Crystal record: Ti3Cr5 (Im-3m)

This crystal was derived from V3Cr5 (Im-3m) by replacing V by Ti.

How was it computed?
Quantum ESPRESSO relaxed the cell in PBEsol, with GBRV 1.5 ultrasoft PBEsol pseudopotentials, cutoffs of 40 Ry for the orbitals and 320 Ry for the density, and Gaussian smearing of 0.1 eV. That geometry also served for AM05 (VASP). A copy was also relaxed with the machine-learned potential PET-OMat-S.

Computing times, on virtual CPUs of a shared Intel Xeon server
Method | k-points | One run
PBEsol (Quantum ESPRESSO) | 10×10×10 | 2.8 min on 8 CPUs
AM05 (VASP) | 10×10×10 | not given
MN15-L (VASP) | 10×10×10 | not given
r2SCAN (GPAW) | 10×10×10 | not given
PET-OMat-S | n/a | under 1 s on 1 CPU
One run is the wall time to compute the 8-atom cell from scratch, at fixed geometry with those k-points, plus any analysis of its bands, orbitals and charges, which differs between methods.

The density of states is a broadened average over interpolated bands, and can be 20% or more from the value at the Fermi level itself. The spins were started parallel, and another order may lie lower.

Where are the atoms?
The crystal is cubic (Im-3m). Its primitive cell in fractional coordinates:
a, b, c = 5.106, 5.106, 5.106 Å; α, β, γ = 109.47°, 109.47°, 109.47°
Ti 0 0.5 0.5
Ti 0.5 0 0.5
Ti 0.5 0.5 0
Cr 0 0 0
Cr 0.5 0.5 0.5
Cr 0.5 0 0
Cr 0 0 0.5
Cr 0 0.5 0

What is known of its stability?
At 0 K, PET-OMat-S finds no imaginary vibration in a supercell of 64 atoms. In PBEsol it is unstable against its elements.

What does the calculation predict?
Property | Method and value
Formation energy (eV/atom) | PET-OMat-S gives 0.078
Spin moment per atom (μB) | AM05 gives 0.27
Volume per atom (Å³) | PET-OMat-S gives 13.51
Bulk modulus (GPa) | PET-OMat-S gives 103
Density of states at E_F (states/eV per atom) | AM05 gives 1.45

RPA@PBEsol in the program VASP has no result, as its orbitals don't keep the cell's spin state.